Trigonal CdMnSe2 from first principles

The starting structure is that of MnS (R-3m), with half of the Mn replaced by Cd and S replaced by Se in one ordered arrangement.

How was it computed?
VASP relaxed the cell in PBEsol, with PBE PAW potentials (Mn_pv, Se, Cd), a 500 eV cutoff, Gaussian smearing of 0.1 eV. A copy was also relaxed with the machine-learned potential MACE-MPA-0.

Computing times, on virtual CPUs of a shared server
Method | k-points | One run
PBEsol (VASP) | 10×10×10 | 2.3 min on 12 CPUs
MACE-MPA-0 | n/a | under 1 s on 1 CPU
One run is the wall time to compute the 8-atom cell from scratch, at fixed geometry with those k-points, plus any analysis of its bands, orbitals and charges, which differs between methods.

The density of states is a broadened average over interpolated bands, and can be 20% or more from the value at the Fermi level itself. The formation energy's elemental references include antiferromagnetic fcc Mn. Bulk CdMnSe2 was computed with one antiparallel order, which can lower its symmetry. At its relaxed geometry under PBEsol, the parallel order ends about 65 meV per magnetic atom higher, and no other order was tried.

Where are the atoms?
The crystal is trigonal (R-3m). Its 8-atom cell in JSON:
{"lattice_angstrom": [[1.9312, 3.3449, 0.0], [-3.8624, 0.0, 0.0], [1.9312, 1.115, 12.7834]], "species": ["Mn", "Mn", "Se", "Se", "Se", "Se", "Cd", "Cd"], "fractional": [[0.25, 0.75, 0.25], [0.75, 0.25, 0.75], [0.6217, 0.3783, 0.1349], [0.8783, 0.1217, 0.3651], [0.1217, 0.8783, 0.6349], [0.3783, 0.6217, 0.8651], [0.0, 0.0, 0.0], [0.5, 0.5, 0.5]]}

What is known of its stability?
At 0 K, MACE-MPA-0 finds no imaginary vibration in a supercell of 32 atoms.

What does the calculation predict?
Method | Formation energy (eV/atom) | Volume per atom (Å³) | Bulk modulus (GPa) | Density of states within 0.4 eV of E_F (states/eV per atom)
PBEsol | −0.362 | 20.64 | n/a | 0.20
MACE-MPA-0 | −0.446 | 22.19 | 64 | n/a

It has no band gap in PBEsol, and the states at the Fermi level are mainly Mn d and Se p.